Relaxed structures: Hf2TiGeO8

One point defect at a time was put into Hf2TiGeO8: O vacancy (next to 1 Hf and 2 Ti); O vacancy (next to 1 Ge and 2 Hf); F interstitial. The perfect cell has 24 atoms. Its lattice was held, and the atoms relaxed.

A neutral O vacancy (next to 1 Hf and 2 Ti) in Hf2TiGeO8 (P2/m), 24-atom cell, spin-polarized, relaxed in r2SCAN:
23
Lattice="-4.676 -3.075 0.0363 4.676 -3.075 -0.0363 -0.0726 -3.075 9.35" pbc="T T T"
O -0.85 -3.075 0.838
O 3.816 -3.075 0.831
O 1.312 -4.615 1.325
O 1.312 -1.535 1.325
Hf -2.266 -3.075 2.186
Hf 2.306 -3.075 2.333
O 3.241 -4.646 3.23
O -1.435 -4.58 3.267
O 0.87 -3.075 3.767
Ti -0.079 -4.497 4.74
Ti -0.079 -1.653 4.74
O -0.866 -6.15 5.536
O -1.041 -3.075 5.607
O -3.326 -4.636 6.109
O 1.35 -4.589 6.072
Hf -2.279 -6.15 7.014
Hf 2.212 -6.15 7.065
O -1.399 -7.708 8.046
O -1.399 -4.592 8.046
O -3.845 -6.15 8.516
O 0.757 -6.15 8.5
Ge -0.054 -7.731 9.331
Ge -0.054 -4.569 9.331

A neutral O vacancy (next to 1 Hf and 2 Ti) in Hf2TiGeO8 (P2/m), 24-atom cell, spin-polarized, relaxed in PBEsol:
23
Lattice="-4.6745 -3.0713 0.0344 4.6745 -3.0713 -0.0344 -0.0689 -3.0713 9.3514" pbc="T T T"
O -0.842 -3.071 0.834
O 3.8 -3.071 0.827
O 1.322 -4.622 1.348
O 1.322 -1.52 1.348
Hf -2.238 -3.071 2.191
Hf 2.288 -3.071 2.343
O -1.428 -4.583 3.288
O 3.247 -4.63 3.254
O 0.852 -3.071 3.784
Ti -0.102 -4.48 4.769
Ti -0.102 -1.663 4.769
O -0.834 -6.143 5.504
O -1.05 -3.071 5.589
O -3.327 -4.622 6.086
O 1.347 -4.592 6.051
Hf -2.283 -6.143 7.004
Hf 2.208 -6.143 7.085
O -1.392 -7.692 8.012
O -1.392 -4.593 8.012
O -3.826 -6.143 8.498
O 0.775 -6.143 8.506
Ge -0.046 -7.727 9.335
Ge -0.046 -4.558 9.335

A neutral O vacancy (next to 1 Ge and 2 Hf) in Hf2TiGeO8 (P2/m), 24-atom cell, relaxed in r2SCAN:
23
Lattice="-4.676 -3.075 0.0363 4.676 -3.075 -0.0363 -0.0726 -3.075 9.35" pbc="T T T"
Ge -0.016 -1.538 0.002
Ge 0.132 -4.613 0.099
O 3.684 -3.251 0.82
O -0.992 -2.899 0.856
O 1.31 -1.538 1.344
Hf -2.339 -3.11 2.323
Hf 2.337 -3.04 2.287
O -1.453 -4.613 3.239
O 3.154 -4.613 3.27
O 0.798 -6.098 3.716
O 0.798 -3.127 3.716
Ti 0.102 -4.613 4.653
Ti 4.561 -4.613 4.736
O -0.909 -6.174 5.551
O -0.909 -3.051 5.551
O 1.393 -4.613 6.02
O -3.313 -4.613 6.089
Hf -2.362 -6.159 7.122
Hf 2.314 -6.141 7.085
O -1.396 -4.613 7.982
O -1.313 -7.688 8.058
O -3.858 -6.262 8.507
O 0.818 -6.038 8.47

A neutral O vacancy (next to 1 Ge and 2 Hf) in Hf2TiGeO8 (P2/m), 24-atom cell, relaxed in PBEsol:
23
Lattice="-4.6745 -3.0713 0.0344 4.6745 -3.0713 -0.0344 -0.0689 -3.0713 9.3514" pbc="T T T"
Ge -0.013 -1.536 0.002
Ge 0.124 -4.607 0.107
O 3.679 -3.243 0.826
O -0.995 -2.9 0.861
O 1.317 -1.536 1.356
Hf -2.335 -3.108 2.335
Hf 2.34 -3.035 2.301
O -1.444 -4.607 3.243
O 3.157 -4.607 3.279
O 0.799 -6.093 3.718
O 0.799 -3.121 3.718
Ti 0.107 -4.607 4.654
Ti 4.56 -4.607 4.742
O -0.906 -6.161 5.546
O -0.906 -3.052 5.546
O 1.396 -4.607 6.015
O -3.313 -4.607 6.082
Hf -2.36 -6.151 7.114
Hf 2.314 -6.134 7.08
O -1.319 -7.678 8.039
O -1.397 -4.607 7.977
O -3.848 -6.253 8.503
O 0.827 -6.032 8.469

A neutral F interstitial in Hf2TiGeO8 (P2/m), 24-atom cell, spin-polarized, relaxed in r2SCAN:
25
Lattice="-4.676 -3.075 0.0363 4.676 -3.075 -0.0363 -0.0726 -3.075 9.35" pbc="T T T"
Ge 0 -4.577 0
Ge 0 -1.501 0
O 3.806 -3.069 0.818
O -0.867 -3.018 0.824
O 1.352 -4.565 1.297
O 1.333 -1.524 1.34
Hf -2.327 -3.034 2.25
Hf 2.356 -3.041 2.334
O -1.188 -4.546 3.021
O 3.23 -4.602 3.31
O 0.618 -3.131 3.605
O 0.905 -6.292 3.787
F -2.374 -5.589 4.693
Ti -4.55 -4.613 4.657
Ti -0.199 -4.613 4.729
O -0.977 -3.217 5.563
O -0.691 -6.206 5.745
O 1.373 -4.602 6.004
O -3.561 -4.546 6.366
Hf -2.429 -6.116 7.016
Hf 2.254 -6.109 7.1
O -1.406 -4.599 8.01
O -1.425 -7.64 8.053
O -3.878 -6.144 8.532
O 0.794 -6.093 8.526

A neutral F interstitial in Hf2TiGeO8 (P2/m), 24-atom cell, spin-polarized, relaxed in PBEsol:
25
Lattice="-4.6745 -3.0713 0.0344 4.6745 -3.0713 -0.0344 -0.0689 -3.0713 9.3514" pbc="T T T"
Ge 0 -4.571 0
Ge 0 -1.497 0
O 3.8 -3.062 0.824
O -0.872 -3.015 0.825
O 1.365 -4.554 1.307
O 1.337 -1.526 1.357
Hf -2.326 -3.027 2.256
Hf 2.354 -3.037 2.353
O -1.171 -4.537 3.014
O 3.238 -4.599 3.318
O 0.619 -3.152 3.615
O 0.908 -6.283 3.788
Ti -4.534 -4.616 4.649
F -2.372 -5.535 4.693
Ti -0.209 -4.616 4.737
O -0.977 -3.212 5.564
O -0.688 -6.223 5.736
O 1.368 -4.599 5.999
O -3.572 -4.537 6.372
Hf -2.423 -6.108 6.998
Hf 2.257 -6.099 7.095
O -1.433 -7.625 8.044
O -1.406 -4.597 7.995
O -3.869 -6.133 8.527
O 0.803 -6.086 8.527
